Relaxed structures from a DFT study of P on O's site in ZrO2 (P21/c)

They can include metastable forms and reference structures, such as a clean host or a free molecule. Learned potentials proposed many of the starting structures, and made any amorphous part.

A periodic cell (O47PZr24, charge -1), relaxed in r2SCAN:
72
Lattice="6.0144 -5.2253 -5.2696 6.0144 5.2253 -5.2696 3.4302 0 10.5104" pbc="T T T"
O 8.505 0.851 -7.058
Zr 10.256 -0.235 -6.801
Zr 7.334 -2.82 -6.386
Zr 7.373 2.439 -6.422
O 9.088 -1.783 -6.119
O 6.262 -1.202 -5.298
O 10.88 1.2 -5.295
O 11.426 -1.291 -5.161
O 6.253 3.998 -5.161
O 8.105 -3.49 -4.467
O 8.117 1.881 -4.499
Zr 9.822 -2.39 -4.191
Zr 9.854 2.866 -4.13
Zr 6.957 0.353 -3.917
Zr 12.022 0.157 -3.67
O 8.749 -0.765 -3.566
O 5.349 1.393 -2.809
O 5.273 -4.027 -2.737
O 10.508 1.368 -2.722
P 6.141 -1.418 -2.525
O 10.961 -1.353 -2.514
O 5.834 3.873 -2.527
O 2.5 0.909 -1.856
O 7.756 0.99 -1.916
O 7.681 -4.431 -1.796
O 12.793 0.818 -1.756
Zr 9.344 -0.231 -1.551
Zr 4.223 -0.207 -1.515
Zr 14.555 -0.216 -1.546
Zr 6.488 2.385 -1.149
Zr 6.521 -3.07 -0.916
O 8.279 -1.806 -0.776
O 3.064 -1.703 -0.818
O 8.216 3.497 -0.814
O 10.029 1.244 -0.135
O 4.924 1.274 -0.136
O 10.584 -1.275 0.1
O 5.366 -1.274 0.211
O 7.249 1.711 0.772
O 12.334 1.749 0.819
O 7.259 -3.527 0.981
Zr 9 -2.387 1.114
Zr 8.957 2.826 1.078
Zr 0.888 0.233 1.542
Zr 6.048 0.226 1.516
Zr 11.194 0.205 1.496
O 2.644 -0.855 1.829
O 7.795 -0.857 1.786
O 12.921 -0.888 1.792
O 7.76 4.315 1.832
O 9.614 -3.887 2.514
O 9.631 1.347 2.472
O 4.473 1.351 2.507
O 10.124 -1.349 2.683
O 10.108 3.894 2.715
O 4.971 -1.335 2.78
O 6.8 0.882 3.432
Zr 3.418 -0.238 3.745
Zr 8.539 -0.202 3.681
Zr 5.6 -2.849 4.16
Zr 5.619 2.395 4.157
O 7.338 -1.744 4.381
O 7.357 3.479 4.419
O 9.198 -3.94 5.13
O 9.201 1.34 5.056
O 4.053 1.255 5.151
O 4.523 -1.288 5.374
O 6.383 1.742 6.051
Zr 8.083 -2.421 6.273
Zr 8.107 2.855 6.339
Zr 5.207 0.218 6.777
O 6.886 -0.883 7.032

A periodic cell (O47PZr24, charge +1), relaxed in r2SCAN:
72
Lattice="6.0144 -5.2253 -5.2696 6.0144 5.2253 -5.2696 3.4302 0 10.5104" pbc="T T T"
O 8.493 0.913 -7.072
Zr 10.247 -0.177 -6.781
Zr 7.363 -2.81 -6.407
Zr 7.349 2.461 -6.408
O 9.035 -1.668 -6.029
O 6.216 -1.08 -5.345
O 11.423 -1.299 -5.151
O 10.878 1.209 -5.237
O 6.231 4.067 -5.134
O 8.284 -3.681 -4.633
O 8.123 1.755 -4.493
Zr 9.88 -2.476 -4.245
Zr 9.807 2.884 -4.137
Zr 6.806 0.415 -3.888
Zr 6.896 -4.859 -3.654
Zr 12.017 0.166 -3.654
O 8.257 -1.178 -3.391
P 6.841 -2.045 -3.011
O 5.322 1.355 -2.788
O 10.42 1.343 -2.706
O 5.187 -3.832 -2.624
O 10.792 -1.321 -2.565
O 5.793 3.907 -2.514
O 2.583 0.936 -1.887
O 7.639 0.872 -1.909
O 12.774 0.831 -1.773
O 7.607 -4.514 -1.657
Zr 4.206 -0.178 -1.524
Zr 9.338 -0.193 -1.457
Zr 14.562 -0.197 -1.545
Zr 6.517 2.428 -1.138
Zr 6.507 -2.971 -0.81
O 3.05 -1.673 -0.796
O 8.273 3.427 -0.835
O 8.226 -1.722 -0.687
O 4.943 1.282 -0.149
O 10.021 1.256 -0.104
O 5.389 -1.275 0.067
O 10.583 -1.25 0.091
O 7.244 1.729 0.777
O 12.367 1.755 0.773
O 7.296 -3.544 1.001
Zr 9.032 -2.381 1.132
Zr 8.96 2.845 1.093
Zr 6.072 0.221 1.507
Zr 11.205 0.245 1.514
O 7.792 -0.852 1.791
O 12.905 -0.852 1.831
O 2.585 -0.869 1.851
O 7.743 4.302 1.851
O 9.693 -3.9 2.505
O 4.47 1.333 2.495
O 9.621 1.373 2.489
O 4.964 -1.347 2.707
O 10.129 -1.34 2.68
O 10.139 3.916 2.713
O 6.785 0.915 3.41
Zr 8.524 -0.154 3.649
Zr 3.395 -0.224 3.738
Zr 5.581 -2.84 4.136
Zr 5.604 2.421 4.144
O 7.316 -1.725 4.347
O 7.322 3.534 4.439
O 9.218 -3.883 5.096
O 4.06 1.279 5.141
O 9.163 1.421 5.079
O 4.552 -1.264 5.366
O 6.384 1.755 6.031
Zr 8.094 -2.386 6.178
Zr 8.084 2.925 6.336
Zr 5.238 0.23 6.744
O 7.067 -0.844 7.082

A periodic cell (O47PZr24, charge +3), relaxed in r2SCAN:
72
Lattice="6.0144 -5.2253 -5.2696 6.0144 5.2253 -5.2696 3.4302 0 10.5104" pbc="T T T"
O 8.51 0.787 -7.062
Zr 10.244 -0.253 -6.803
Zr 7.36 2.38 -6.427
O 9.11 -1.771 -6.096
O 10.933 1.205 -5.357
O 11.45 -1.292 -5.163
O 6.305 3.98 -5.185
O 6.307 -1.312 -5.15
O 8.26 -3.679 -4.606
O 8.109 1.783 -4.451
Zr 9.931 -2.36 -4.143
Zr 9.913 2.669 -4.131
Zr 7.06 0.223 -3.868
Zr 12.128 0.149 -3.729
O 8.639 -0.96 -3.45
O 5.329 1.25 -2.867
O 5.41 -3.701 -2.716
O 10.518 1.261 -2.735
O 10.997 -1.358 -2.529
P 4.783 -0.296 -2.492
O 5.846 3.837 -2.548
O 2.4 0.834 -1.855
O 7.643 0.82 -1.883
O 7.68 -4.375 -1.846
O 12.853 0.83 -1.819
Zr 14.594 -0.237 -1.581
Zr 9.404 -0.238 -1.523
Zr 6.56 2.368 -1.098
Zr 6.492 -2.855 -0.998
O 3.104 -1.896 -0.874
O 8.27 3.453 -0.906
O 8.164 -1.727 -0.826
Zr 3.435 0.013 -0.359
O 10.083 1.244 -0.146
O 4.975 1.325 -0.04
O 10.544 -1.289 0.074
O 5.367 -1.305 0.205
O 7.255 -3.522 0.789
O 7.306 1.716 0.778
O 12.361 1.802 0.824
Zr 8.99 -2.394 1.075
Zr 9.032 2.806 1.061
Zr 6.143 0.192 1.54
Zr 11.221 0.196 1.49
O 2.738 -0.799 1.596
Zr 0.834 0.206 1.597
O 13.024 -0.802 1.735
O 7.838 -0.877 1.789
O 7.839 4.323 1.781
O 9.607 -3.872 2.477
O 4.509 1.326 2.513
O 9.652 1.33 2.467
O 10.155 -1.343 2.694
O 10.174 3.879 2.682
O 4.945 -1.4 2.75
O 6.823 0.83 3.46
Zr 3.43 -0.211 3.706
Zr 8.569 -0.214 3.705
Zr 5.636 -2.855 4.122
Zr 10.758 -2.784 4.088
Zr 5.643 2.38 4.142
O 7.415 -1.812 4.339
O 7.397 3.45 4.392
O 4.043 1.255 5.126
O 9.24 1.258 5.085
O 9.24 -3.962 5.154
O 4.578 -1.26 5.344
O 6.354 1.786 6.085
Zr 8.108 -2.488 6.202
Zr 8.109 2.845 6.268
Zr 5.141 0.24 6.728
O 7.112 -0.714 6.886

A periodic cell (O47PZr24, atomic moments summing to 0.7 μB), relaxed in r2SCAN:
72
Lattice="6.0144 -5.2253 -5.2696 6.0144 5.2253 -5.2696 3.4302 0 10.5104" pbc="T T T"
O 8.491 0.846 -7.042
Zr 10.239 -0.234 -6.8
Zr 7.325 -2.822 -6.372
Zr 7.369 2.458 -6.433
O 9.088 -1.788 -6.129
O 10.878 1.194 -5.291
O 11.428 -1.296 -5.171
O 6.234 -1.213 -5.236
O 6.258 4.001 -5.172
O 8.107 1.93 -4.479
O 8.083 -3.46 -4.446
Zr 9.825 -2.394 -4.19
Zr 6.991 0.372 -3.951
Zr 12.01 0.141 -3.661
O 8.785 -0.731 -3.594
O 5.361 1.38 -2.814
O 5.298 -3.937 -2.722
O 10.488 1.368 -2.721
P 6.241 -1.41 -2.493
O 10.96 -1.363 -2.506
O 5.823 3.888 -2.536
O 7.68 0.886 -1.89
O 7.672 -4.471 -1.782
O 12.777 0.806 -1.75
O 2.482 0.886 -1.832
Zr 4.206 -0.184 -1.513
Zr 9.356 -0.236 -1.546
Zr 14.547 -0.216 -1.548
Zr 6.48 2.394 -1.15
Zr 6.537 -3.116 -0.89
O 8.239 3.451 -0.859
O 8.261 -1.807 -0.775
O 3.095 -1.723 -0.85
O 10.032 1.232 -0.136
O 4.908 1.282 -0.14
O 10.57 -1.282 0.108
O 5.396 -1.259 0.165
O 7.24 1.721 0.769
O 12.328 1.758 0.821
O 7.258 -3.538 0.998
Zr 8.993 -2.387 1.126
Zr 3.859 -2.349 1.118
Zr 8.954 2.823 1.069
Zr 0.892 0.23 1.534
Zr 6.054 0.231 1.51
Zr 11.181 0.197 1.502
O 7.798 -0.853 1.793
O 12.932 -0.857 1.784
O 2.67 -0.821 1.79
O 7.761 4.313 1.823
O 9.62 -3.882 2.518
O 4.476 1.348 2.51
O 9.626 1.353 2.47
O 10.121 -1.342 2.711
O 10.114 3.901 2.702
O 4.984 -1.342 2.755
O 6.797 0.872 3.44
Zr 3.43 -0.243 3.731
Zr 8.531 -0.197 3.691
Zr 5.586 -2.853 4.144
Zr 5.618 2.389 4.165
O 7.341 -1.766 4.381
O 7.359 3.472 4.423
O 9.211 1.344 5.05
O 9.182 -3.94 5.138
O 4.05 1.247 5.155
O 4.533 -1.29 5.364
O 6.377 1.749 6.072
Zr 8.036 -2.423 6.267
Zr 8.105 2.856 6.337
Zr 5.195 0.219 6.773
O 6.928 -0.86 7.032

A periodic cell (O47PZr24, charge +2, atomic moments summing to 0.7 μB), relaxed in r2SCAN:
72
Lattice="6.0144 -5.2253 -5.2696 6.0144 5.2253 -5.2696 3.4302 0 10.5104" pbc="T T T"
O 8.5 0.91 -7.079
Zr 10.236 -0.181 -6.79
Zr 7.348 -2.799 -6.395
Zr 7.344 2.456 -6.415
O 9.057 -1.689 -6.041
O 6.223 -1.138 -5.262
O 10.885 1.212 -5.269
O 11.431 -1.291 -5.156
O 6.229 4.031 -5.145
O 8.187 -3.563 -4.528
O 8.121 1.769 -4.503
Zr 9.918 -2.476 -4.24
Zr 9.828 2.869 -4.169
Zr 6.79 0.458 -3.878
Zr 6.897 -4.972 -3.68
Zr 12.022 0.166 -3.663
O 8.337 -1.09 -3.415
P 6.999 -1.94 -2.993
O 5.305 1.369 -2.768
O 5.244 -3.805 -2.671
O 10.42 1.335 -2.718
O 10.808 -1.325 -2.562
O 5.791 3.91 -2.525
O 7.638 0.882 -1.904
O 12.778 0.844 -1.783
O 2.54 0.909 -1.832
O 7.607 -4.531 -1.69
Zr 4.184 -0.163 -1.511
Zr 9.358 -0.165 -1.453
Zr 14.552 -0.198 -1.548
Zr 6.518 2.433 -1.127
Zr 6.529 -2.999 -0.846
O 3.052 -1.688 -0.815
O 8.276 3.427 -0.841
O 8.203 -1.711 -0.725
O 4.924 1.283 -0.132
O 10.029 1.264 -0.105
O 5.402 -1.277 0.028
O 10.558 -1.254 0.098
O 7.239 1.731 0.78
O 12.347 1.763 0.779
O 7.289 -3.549 0.956
Zr 9.024 -2.385 1.129
Zr 8.957 2.846 1.094
Zr 6.08 0.207 1.504
Zr 11.183 0.236 1.521
O 2.608 -0.865 1.816
O 7.795 -0.863 1.797
O 12.904 -0.838 1.82
O 7.744 4.308 1.85
O 9.677 -3.889 2.508
O 4.477 1.329 2.496
O 9.613 1.368 2.494
O 4.968 -1.354 2.691
O 10.121 -1.333 2.707
O 10.133 3.917 2.709
O 6.784 0.896 3.417
Zr 3.402 -0.227 3.73
Zr 8.515 -0.171 3.675
Zr 5.577 -2.832 4.122
Zr 5.599 2.409 4.143
O 7.324 -1.741 4.368
O 7.311 3.531 4.439
O 9.218 -3.897 5.13
O 4.048 1.275 5.141
O 9.149 1.398 5.078
O 4.558 -1.26 5.362
O 6.366 1.751 6.048
Zr 8.043 -2.427 6.21
Zr 8.054 2.916 6.334
Zr 5.22 0.223 6.755
O 7.089 -0.841 7.092

A periodic cell (O47PZr24, charge +5), relaxed in r2SCAN:
72
Lattice="6.0144 -5.2253 -5.2696 6.0144 5.2253 -5.2696 3.4302 0 10.5104" pbc="T T T"
O 8.425 0.82 -7.018
Zr 10.146 -0.246 -6.797
Zr 7.281 -2.717 -6.371
Zr 7.315 2.446 -6.403
O 9.098 -1.843 -6.011
O 10.8 1.196 -5.273
O 11.497 -1.257 -5.206
O 6.194 3.974 -5.161
O 6.238 -1.203 -5.115
O 8.008 1.869 -4.378
Zr 10.138 -2.432 -4.235
Zr 9.782 2.888 -4.166
O 8.022 -3.145 -3.9
Zr 6.778 0.439 -3.854
Zr 12.096 0.204 -3.677
O 8.58 -0.842 -3.558
P 7.649 -1.962 -2.921
O 5.224 -3.799 -2.669
O 5.298 1.34 -2.731
O 10.44 1.356 -2.715
O 10.948 -1.3 -2.578
O 5.759 3.882 -2.558
O 7.58 0.712 -1.808
O 12.818 0.895 -1.814
O 7.493 -4.548 -1.678
O 2.413 0.856 -1.644
O 8.309 -2.03 -1.473
Zr 14.55 -0.209 -1.533
Zr 4.093 -0.124 -1.459
Zr 9.457 -0.054 -1.521
Zr 6.553 2.404 -1.141
Zr 6.281 -3.03 -0.94
O 8.322 3.376 -0.947
O 3.067 -1.778 -0.824
O 5.428 -1.284 -0.051
O 4.925 1.275 -0.097
O 10.055 1.299 -0.115
O 10.378 -1.259 0.062
O 7.213 -3.427 0.82
O 7.2 1.811 0.805
O 12.33 1.762 0.795
Zr 8.963 2.847 1.079
Zr 9.012 -2.469 1.155
Zr 6.103 0.186 1.495
Zr 11.138 0.225 1.516
Zr 0.796 0.12 1.623
O 7.841 -0.843 1.667
O 2.648 -0.687 1.698
O 12.855 -0.866 1.821
O 7.82 4.4 1.796
O 9.655 -3.869 2.525
O 4.5 1.361 2.518
O 9.596 1.367 2.485
O 10.093 -1.35 2.734
O 4.943 -1.332 2.655
O 10.137 3.906 2.715
O 6.78 0.85 3.421
Zr 3.365 -0.172 3.715
Zr 8.506 -0.165 3.693
Zr 5.593 -2.774 4.113
Zr 5.587 2.391 4.148
O 7.377 -1.77 4.368
O 7.278 3.524 4.436
O 9.124 1.342 5.095
O 9.313 -3.927 5.204
O 3.997 1.269 5.164
O 4.57 -1.23 5.349
O 6.312 1.738 6.087
Zr 8.014 -2.475 6.249
Zr 8.014 2.867 6.327
Zr 5.191 0.188 6.779
O 7.159 -0.835 7.143

A periodic cell (O47PZr24, charge +4, atomic moments summing to 0.5 μB), relaxed in r2SCAN:
72
Lattice="6.0144 -5.2253 -5.2696 6.0144 5.2253 -5.2696 3.4302 0 10.5104" pbc="T T T"
O 8.484 0.872 -7.071
Zr 10.208 -0.191 -6.788
Zr 7.324 2.425 -6.409
O 9.079 -1.749 -6.019
O 10.889 1.262 -5.355
O 11.48 -1.233 -5.189
O 6.208 3.904 -5.165
O 6.47 -1.484 -4.666
O 8.104 1.823 -4.451
O 8.057 -3.306 -4.242
Zr 10.102 -2.409 -4.243
Zr 12.085 0.253 -3.724
Zr 6.851 0.523 -3.742
P 7.347 -2.122 -3.424
O 8.497 -1.025 -3.428
O 5.276 -3.837 -2.733
O 10.448 1.349 -2.744
O 5.31 1.386 -2.734
O 10.919 -1.3 -2.566
O 5.784 3.899 -2.545
O 7.6 -4.49 -1.768
O 2.495 0.873 -1.759
O 7.66 0.877 -1.848
O 12.823 0.9 -1.823
Zr 14.544 -0.219 -1.563
Zr 4.19 -0.193 -1.499
Zr 9.411 -0.18 -1.457
Zr 6.499 -2.878 -1.064
Zr 6.539 2.445 -1.112
O 3.068 -1.759 -0.864
O 8.29 3.439 -0.89
O 8.233 -1.743 -0.834
O 4.907 1.301 -0.124
O 10.027 1.267 -0.122
O 5.411 -1.241 -0.003
O 10.532 -1.276 0.128
O 7.221 -3.445 0.835
O 12.269 1.717 0.774
O 7.2 1.8 0.805
Zr 3.861 -2.366 1.06
Zr 8.957 -2.408 1.098
Zr 8.967 2.855 1.074
Zr 6.051 0.211 1.465
Zr 0.832 0.066 1.577
Zr 11.122 0.191 1.55
O 2.662 -0.78 1.705
O 7.802 -0.81 1.741
O 12.878 -0.867 1.82
O 7.797 4.382 1.791
O 9.662 -3.884 2.478
O 4.468 1.37 2.487
O 9.585 1.373 2.5
O 4.985 -1.341 2.668
O 10.137 3.9 2.704
O 10.064 -1.327 2.838
O 6.731 0.873 3.405
Zr 8.412 -0.134 3.643
Zr 3.392 -0.19 3.698
Zr 5.576 -2.818 4.094
Zr 10.764 -2.845 4.059
Zr 5.569 2.417 4.144
O 7.469 -1.779 4.434
O 7.311 3.49 4.416
O 9.285 -3.98 5.144
O 9.183 1.194 5.12
O 4.019 1.267 5.132
O 4.58 -1.26 5.336
O 6.346 1.717 6.047
Zr 7.9 -2.534 6.329
Zr 7.998 2.868 6.328
Zr 5.188 0.194 6.748
O 7.067 -0.852 7.088

A periodic cell (O47PZr24, charge -1), relaxed in r2SCAN:
72
Lattice="6.0144 -5.2253 -5.2696 6.0144 5.2253 -5.2696 3.4302 0 10.5104" pbc="T T T"
O 8.551 0.862 -7.075
Zr 10.352 -0.191 -6.818
Zr 7.339 -2.805 -6.363
Zr 7.382 2.397 -6.383
O 9.07 -1.729 -6.108
O 10.774 1.352 -5.361
O 6.257 -1.256 -5.169
O 11.342 -1.298 -5.164
O 6.267 3.962 -5.187
O 8.062 -3.459 -4.405
O 8.041 1.812 -4.393
Zr 9.82 -2.385 -4.182
Zr 9.82 2.827 -4.137
Zr 12.138 0.243 -3.858
Zr 6.908 0.217 -3.745
O 8.648 -0.847 -3.478
O 5.298 -3.82 -2.802
O 5.332 1.319 -2.771
O 10.474 1.308 -2.751
O 10.98 -1.358 -2.559
O 5.791 -1.299 -2.555
O 5.757 3.758 -2.633
O 7.603 0.77 -1.773
O 12.808 0.774 -1.831
O 2.49 0.885 -1.805
Zr 9.417 -0.228 -1.555
Zr 14.577 -0.227 -1.578
Zr 4.227 -0.154 -1.545
P 7.29 -4.86 -1.168
Zr 6.354 -2.648 -1.056
Zr 6.562 2.43 -1.138
O 8.517 3.132 -0.972
O 8.221 -1.8 -0.867
O 3.077 -1.73 -0.835
O 10.121 1.2 -0.11
O 4.929 1.31 -0.14
O 10.549 -1.292 0.077
O 5.34 -1.176 0.11
O 7.211 1.847 0.837
O 12.393 1.754 0.782
O 7.046 -3.169 1.08
Zr 8.926 -2.397 1.084
Zr 9.025 2.797 1.051
Zr 0.896 0.181 1.523
Zr 11.234 0.195 1.51
Zr 6.083 0.263 1.498
O 12.964 -0.847 1.75
O 7.88 -0.711 1.712
O 7.86 4.381 1.72
O 2.697 -0.777 1.79
O 9.613 -3.876 2.485
O 4.484 1.329 2.515
O 9.658 1.353 2.498
O 5.062 -1.404 2.683
O 10.113 -1.355 2.711
O 10.153 3.878 2.706
O 6.783 0.841 3.457
Zr 3.566 -0.276 3.742
Zr 8.544 -0.202 3.691
Zr 5.659 -2.9 4.1
Zr 5.62 2.419 4.141
O 7.397 -1.786 4.344
O 7.385 3.445 4.374
O 9.189 -3.959 5.103
O 4.076 1.265 5.149
O 9.206 1.263 5.107
O 4.623 -1.272 5.353
O 6.364 1.764 6.073
Zr 8.096 -2.381 6.316
Zr 8.11 2.805 6.311
Zr 5.188 0.232 6.771
O 6.924 -0.839 7.028

A periodic cell (O47PZr24, charge +1), relaxed in r2SCAN:
72
Lattice="6.0144 -5.2253 -5.2696 6.0144 5.2253 -5.2696 3.4302 0 10.5104" pbc="T T T"
O 8.567 0.917 -7.087
Zr 10.295 -0.202 -6.762
Zr 7.321 -2.795 -6.383
Zr 7.356 2.411 -6.393
O 9.038 -1.725 -6.099
O 10.792 1.353 -5.349
O 11.29 -1.363 -5.159
O 6.248 -1.25 -5.18
O 6.256 3.978 -5.184
O 8.025 -3.459 -4.394
O 8.026 1.838 -4.403
Zr 9.775 -2.419 -4.168
Zr 9.781 2.846 -4.137
Zr 12.006 0.115 -3.785
Zr 6.904 0.239 -3.766
O 8.651 -0.819 -3.511
O 5.435 -3.827 -2.77
O 10.452 1.317 -2.754
O 5.33 1.397 -2.756
O 5.765 -1.258 -2.583
O 10.956 -1.363 -2.547
O 5.892 3.936 -2.509
O 12.856 0.902 -1.954
O 7.593 0.776 -1.801
O 2.483 0.903 -1.818
Zr 9.377 -0.208 -1.565
Zr 14.558 -0.213 -1.611
Zr 4.198 -0.151 -1.542
Zr 6.322 -2.633 -1.145
Zr 6.518 2.39 -1.131
O 8.383 3.268 -0.973
O 8.229 -1.816 -0.934
O 3.037 -1.676 -0.78
P 7.443 -4.777 -0.588
O 10.107 1.232 -0.128
O 4.896 1.263 -0.121
O 10.562 -1.266 0.078
O 5.367 -1.238 0.088
O 7.32 -3.531 0.65
O 12.443 1.705 0.749
O 7.249 1.742 0.781
Zr 9.054 -2.348 1.046
Zr 8.996 2.804 1.045
Zr 0.848 0.181 1.445
Zr 6.079 0.238 1.477
Zr 11.248 0.227 1.511
O 7.803 -0.893 1.732
O 12.988 -0.851 1.824
O 7.751 4.248 1.822
O 2.63 -0.731 1.901
O 9.619 -3.854 2.446
O 4.492 1.316 2.508
O 9.657 1.346 2.474
O 5.058 -1.419 2.67
O 10.133 -1.325 2.702
O 10.124 3.897 2.699
O 6.821 0.874 3.399
Zr 3.638 -0.262 3.744
Zr 8.547 -0.208 3.689
Zr 5.655 -2.894 4.111
Zr 5.676 2.418 4.126
O 7.365 -1.732 4.396
O 7.353 3.536 4.45
O 9.182 -3.955 5.083
O 4.148 1.284 5.119
O 9.2 1.283 5.094
O 4.604 -1.278 5.349
O 6.413 1.756 6.06
Zr 8.101 -2.365 6.302
Zr 8.111 2.849 6.349
Zr 5.206 0.236 6.768
O 6.896 -0.876 7.057

A periodic cell (O47PZr24, charge +3), relaxed in r2SCAN:
72
Lattice="6.0144 -5.2253 -5.2696 6.0144 5.2253 -5.2696 3.4302 0 10.5104" pbc="T T T"
O 8.529 0.885 -7.086
Zr 10.181 -0.188 -6.735
Zr 7.322 -2.802 -6.407
Zr 7.326 2.395 -6.36
O 9.054 -1.734 -6.085
O 10.801 1.311 -5.359
O 11.325 -1.361 -5.122
O 6.261 -1.268 -5.15
O 6.216 3.933 -5.143
O 8.091 -3.477 -4.448
O 8.043 1.782 -4.429
Zr 9.808 2.791 -4.159
Zr 9.779 -2.362 -4.143
Zr 12.065 0.212 -3.801
Zr 6.893 0.233 -3.737
O 8.628 -0.821 -3.472
O 5.602 -3.86 -2.699
O 10.468 1.334 -2.732
O 5.324 1.487 -2.737
O 5.775 -1.272 -2.515
O 10.951 -1.335 -2.542
O 6.162 4.134 -2.242
O 12.807 0.821 -1.865
O 2.478 0.888 -1.846
O 7.656 0.881 -1.788
Zr 14.537 -0.206 -1.594
Zr 4.159 -0.224 -1.548
Zr 9.409 -0.208 -1.544
P 7.137 5.037 -1.198
Zr 6.4 -2.69 -1.024
Zr 6.389 2.249 -1.046
O 8.257 -1.87 -0.94
O 3.024 -1.723 -0.805
O 8.098 3.757 -0.805
O 4.891 1.211 -0.106
O 10.065 1.278 -0.109
O 5.379 -1.275 0.081
O 10.559 -1.264 0.08
O 12.45 1.69 0.793
O 7.28 1.752 0.768
O 7.169 -3.36 0.865
Zr 8.977 -2.412 1.067
Zr 9.025 2.813 1.146
Zr 0.951 0.207 1.346
Zr 6.126 0.205 1.491
Zr 11.232 0.202 1.501
O 7.854 -0.821 1.733
O 13.105 -0.855 1.836
O 2.708 -0.811 1.811
O 7.799 4.356 1.751
O 9.608 -3.884 2.462
O 4.492 1.342 2.488
O 9.657 1.347 2.502
O 5.076 -1.395 2.684
O 10.139 -1.34 2.707
O 10.116 3.881 2.718
O 6.776 0.84 3.421
Zr 3.697 -0.216 3.625
Zr 8.535 -0.231 3.706
Zr 5.604 2.427 4.101
Zr 5.677 -2.894 4.151
O 7.386 -1.768 4.421
O 7.35 3.454 4.363
O 9.2 -3.958 5.09
O 4.024 1.241 5.096
O 9.172 1.249 5.12
O 4.523 -1.313 5.316
O 6.315 1.748 6.026
Zr 8.012 2.763 6.237
Zr 8.138 -2.385 6.344
Zr 5.166 0.201 6.761
O 6.903 -0.875 7.033

A periodic cell (O47PZr24, atomic moments summing to 0.6 μB), relaxed in r2SCAN:
72
Lattice="6.0144 -5.2253 -5.2696 6.0144 5.2253 -5.2696 3.4302 0 10.5104" pbc="T T T"
O 8.531 0.865 -7.074
Zr 10.291 -0.199 -6.792
Zr 7.323 -2.801 -6.369
Zr 7.361 2.397 -6.382
O 9.059 -1.738 -6.101
O 10.763 1.341 -5.37
O 6.251 -1.26 -5.164
O 11.34 -1.303 -5.172
O 6.266 3.969 -5.17
O 8.056 -3.454 -4.387
O 8.028 1.815 -4.389
Zr 9.82 -2.392 -4.173
Zr 9.799 2.82 -4.135
Zr 12.118 0.217 -3.844
Zr 6.904 0.215 -3.747
O 8.652 -0.838 -3.493
O 5.356 -3.826 -2.774
O 10.467 1.3 -2.751
O 5.332 1.362 -2.754
O 10.981 -1.366 -2.559
O 5.772 -1.285 -2.555
O 5.84 3.859 -2.551
O 12.819 0.786 -1.851
O 7.597 0.747 -1.769
O 2.475 0.885 -1.802
Zr 9.406 -0.24 -1.561
Zr 14.574 -0.229 -1.584
Zr 4.202 -0.159 -1.54
Zr 6.314 -2.644 -1.071
Zr 6.535 2.381 -1.131
P 7.368 -4.873 -1.019
O 8.449 3.191 -0.982
O 8.221 -1.855 -0.912
O 3.058 -1.727 -0.821
O 10.106 1.208 -0.12
O 4.91 1.29 -0.128
O 10.54 -1.292 0.075
O 5.336 -1.196 0.098
O 12.406 1.726 0.783
O 7.215 1.817 0.824
O 7.069 -3.214 0.999
Zr 9.012 2.798 1.049
Zr 8.935 -2.4 1.072
Zr 0.895 0.195 1.491
Zr 6.088 0.248 1.492
Zr 11.217 0.194 1.508
O 7.87 -0.743 1.711
O 7.835 4.342 1.75
O 12.973 -0.852 1.783
O 2.685 -0.771 1.82
O 9.606 -3.875 2.477
O 4.488 1.319 2.515
O 9.648 1.349 2.492
O 5.076 -1.428 2.67
O 10.115 -1.352 2.712
O 10.144 3.879 2.708
O 6.781 0.834 3.451
Zr 3.643 -0.288 3.734
Zr 8.54 -0.207 3.696
Zr 5.664 -2.917 4.107
Zr 5.64 2.421 4.143
O 7.394 -1.787 4.361
O 7.388 3.457 4.403
O 9.195 -3.964 5.107
O 4.09 1.257 5.14
O 9.196 1.266 5.112
O 4.623 -1.289 5.352
O 6.378 1.768 6.081
Zr 8.092 -2.382 6.32
Zr 8.115 2.827 6.338
Zr 5.191 0.234 6.773
O 6.914 -0.848 7.037

A periodic cell (O47PZr24, charge +2, atomic moments summing to 0.6 μB), relaxed in r2SCAN:
72
Lattice="6.0144 -5.2253 -5.2696 6.0144 5.2253 -5.2696 3.4302 0 10.5104" pbc="T T T"
O 8.551 0.891 -7.088
Zr 10.254 -0.218 -6.788
Zr 7.32 -2.809 -6.386
Zr 7.353 2.395 -6.383
O 9.04 -1.745 -6.104
P 13.515 -0.001 -5.933
O 10.831 1.309 -5.374
O 6.253 -1.264 -5.16
O 11.294 -1.348 -5.164
O 6.273 3.969 -5.191
O 8.048 -3.48 -4.388
O 8.044 1.814 -4.413
Zr 9.767 -2.378 -4.167
Zr 9.804 2.825 -4.16
Zr 6.899 0.232 -3.76
Zr 12.033 0.188 -3.785
O 8.641 -0.812 -3.491
O 5.297 1.351 -2.762
O 5.533 -3.869 -2.71
O 10.453 1.343 -2.749
O 5.787 -1.3 -2.542
O 10.958 -1.327 -2.548
O 5.854 3.879 -2.535
O 12.827 0.846 -1.885
O 2.473 0.876 -1.824
O 7.634 0.879 -1.805
Zr 4.184 -0.205 -1.558
Zr 9.388 -0.198 -1.56
Zr 14.574 -0.201 -1.603
Zr 6.376 -2.679 -1.065
Zr 6.364 2.325 -1.141
O 8.249 -1.86 -0.961
O 8.095 3.661 -0.896
O 3.047 -1.718 -0.793
O 4.881 1.241 -0.131
O 10.054 1.301 -0.14
O 5.392 -1.251 0.062
O 10.546 -1.234 0.067
O 7.267 1.782 0.739
O 7.189 -3.353 0.829
O 12.423 1.718 0.775
Zr 8.995 -2.391 1.051
Zr 9.028 2.804 1.107
Zr 0.89 0.152 1.437
Zr 6.144 0.25 1.453
Zr 11.223 0.214 1.502
O 7.863 -0.803 1.713
O 12.976 -0.843 1.792
O 7.784 4.307 1.782
O 2.686 -0.761 1.877
O 9.616 -3.877 2.448
O 4.531 1.365 2.474
O 9.646 1.355 2.491
O 5.093 -1.402 2.653
O 10.125 -1.343 2.712
O 10.131 3.88 2.691
O 6.794 0.859 3.41
Zr 3.763 -0.162 3.642
Zr 8.544 -0.215 3.704
Zr 5.675 -2.886 4.123
Zr 5.682 2.468 4.127
O 7.382 -1.752 4.406
O 7.393 3.505 4.419
O 9.186 -3.964 5.106
O 4.147 1.308 5.105
O 9.201 1.272 5.108
O 4.539 -1.271 5.309
O 6.4 1.771 6.061
Zr 8.127 -2.394 6.33
Zr 8.107 2.838 6.332
Zr 5.213 0.239 6.755
O 6.904 -0.888 7.039
